Relaxed structures: MnGaGe

Biaxial strain was applied to MnGaGe in the (001) plane. Positive strain is tensile. The atoms and the rest of the lattice relaxed, so that the only stress is the imposed one.

MnGaGe (P4/nmm), spin-polarized, relaxed in PBEsol (VASP):
{"group": "P4/nmm", "origin": 2, "cell": {"a": 3.879, "c": 5.752}, "sites": [["Ga", "2c", 0.25, 0.25, 0.707], ["Ge", "2c", 0.25, 0.25, 0.2762], ["Mn", "2a", 0.25, 0.75, 0]]}

MnGaGe (P4/nmm), spin-polarized, relaxed in WC (GPAW):
{"group": "P4/nmm", "origin": 2, "cell": {"a": 3.898, "c": 5.77}, "sites": [["Ga", "2c", 0.25, 0.25, 0.7065], ["Ge", "2c", 0.25, 0.25, 0.2748], ["Mn", "2a", 0.25, 0.75, 0]]}

MnGaGe (P4/nmm), spin-polarized, relaxed in rSCAN (GPAW) (doubtful):
{"group": "P4/nmm", "origin": 2, "cell": {"a": 3.923, "c": 5.886}, "sites": [["Ga", "2c", 0.25, 0.25, 0.7021], ["Ge", "2c", 0.25, 0.25, 0.2817], ["Mn", "2a", 0.25, 0.75, 0]]}

MnGaGe (P4/nmm), +1.2% biaxial strain in the (001) plane, spin-polarized, relaxed in PBEsol (VASP):
{"group": "P4/nmm", "origin": 2, "cell": {"a": 3.926, "c": 5.714}, "sites": [["Ga", "2c", 0.25, 0.25, 0.7082], ["Ge", "2c", 0.25, 0.25, 0.2747], ["Mn", "2a", 0.25, 0.75, 0]]}

MnGaGe (P4/nmm), +1.2% biaxial strain in the (001) plane, spin-polarized, relaxed in WC (GPAW):
{"group": "P4/nmm", "origin": 2, "cell": {"a": 3.945, "c": 5.731}, "sites": [["Ga", "2c", 0.25, 0.25, 0.7079], ["Ge", "2c", 0.25, 0.25, 0.2733], ["Mn", "2a", 0.25, 0.75, 0]]}

MnGaGe (P4/nmm), +1.2% biaxial strain in the (001) plane, spin-polarized, relaxed in rSCAN (GPAW) (doubtful):
{"group": "P4/nmm", "origin": 2, "cell": {"a": 3.97, "c": 5.878}, "sites": [["Ga", "2c", 0.25, 0.25, 0.7025], ["Ge", "2c", 0.25, 0.25, 0.2805], ["Mn", "2a", 0.25, 0.75, 0]]}

MnGaGe (P4/nmm), +2.4% biaxial strain in the (001) plane, spin-polarized, relaxed in PBEsol (VASP):
{"group": "P4/nmm", "origin": 2, "cell": {"a": 3.972, "c": 5.674}, "sites": [["Ga", "2c", 0.25, 0.25, 0.7096], ["Ge", "2c", 0.25, 0.25, 0.273], ["Mn", "2a", 0.25, 0.75, 0]]}

MnGaGe (P4/nmm), +2.4% biaxial strain in the (001) plane, spin-polarized, relaxed in WC (GPAW):
{"group": "P4/nmm", "origin": 2, "cell": {"a": 3.991, "c": 5.688}, "sites": [["Ga", "2c", 0.25, 0.25, 0.7093], ["Ge", "2c", 0.25, 0.25, 0.2715], ["Mn", "2a", 0.25, 0.75, 0]]}

MnGaGe (P4/nmm), +2.4% biaxial strain in the (001) plane, spin-polarized, relaxed in rSCAN (GPAW) (doubtful):
{"group": "P4/nmm", "origin": 2, "cell": {"a": 4.017, "c": 5.861}, "sites": [["Ga", "2c", 0.25, 0.25, 0.7031], ["Ge", "2c", 0.25, 0.25, 0.2793], ["Mn", "2a", 0.25, 0.75, 0]]}

MnGaGe (P4/nmm), +3.6% biaxial strain in the (001) plane, spin-polarized, relaxed in PBEsol (VASP):
{"group": "P4/nmm", "origin": 2, "cell": {"a": 4.019, "c": 5.624}, "sites": [["Ga", "2c", 0.25, 0.25, 0.7113], ["Ge", "2c", 0.25, 0.25, 0.2709], ["Mn", "2a", 0.25, 0.75, 0]]}

MnGaGe (P4/nmm), +3.6% biaxial strain in the (001) plane, spin-polarized, relaxed in WC (GPAW):
{"group": "P4/nmm", "origin": 2, "cell": {"a": 4.038, "c": 5.636}, "sites": [["Ga", "2c", 0.25, 0.25, 0.7111], ["Ge", "2c", 0.25, 0.25, 0.2694], ["Mn", "2a", 0.25, 0.75, 0]]}

MnGaGe (P4/nmm), +3.6% biaxial strain in the (001) plane, spin-polarized, relaxed in rSCAN (GPAW) (doubtful):
{"group": "P4/nmm", "origin": 2, "cell": {"a": 4.064, "c": 5.835}, "sites": [["Ga", "2c", 0.25, 0.25, 0.7039], ["Ge", "2c", 0.25, 0.25, 0.2779], ["Mn", "2a", 0.25, 0.75, 0]]}

MnGaGe (P4/nmm), +3.6% biaxial strain in the (001) plane, other dimensions held, spin-polarized, relaxed in PBEsol (VASP) (doubtful):
{"group": "P4/nmm", "origin": 2, "cell": {"a": 4.019, "c": 5.752}, "sites": [["Ga", "2c", 0.25, 0.25, 0.7086], ["Ge", "2c", 0.25, 0.25, 0.2751], ["Mn", "2a", 0.25, 0.75, 0]]}

MnGaGe (P4/nmm), +3.6% biaxial strain in the (001) plane, other dimensions held, spin-polarized, relaxed in WC (GPAW):
{"group": "P4/nmm", "origin": 2, "cell": {"a": 4.038, "c": 5.77}, "sites": [["Ga", "2c", 0.25, 0.25, 0.7093], ["Ge", "2c", 0.25, 0.25, 0.2712], ["Mn", "2a", 0.25, 0.75, 0]]}

MnGaGe (P4/nmm), +3.6% biaxial strain in the (001) plane, other dimensions held, spin-polarized, relaxed in rSCAN (GPAW) (doubtful):
{"group": "P4/nmm", "origin": 2, "cell": {"a": 4.064, "c": 5.886}, "sites": [["Ga", "2c", 0.25, 0.25, 0.7032], ["Ge", "2c", 0.25, 0.25, 0.2783], ["Mn", "2a", 0.25, 0.75, 0]]}
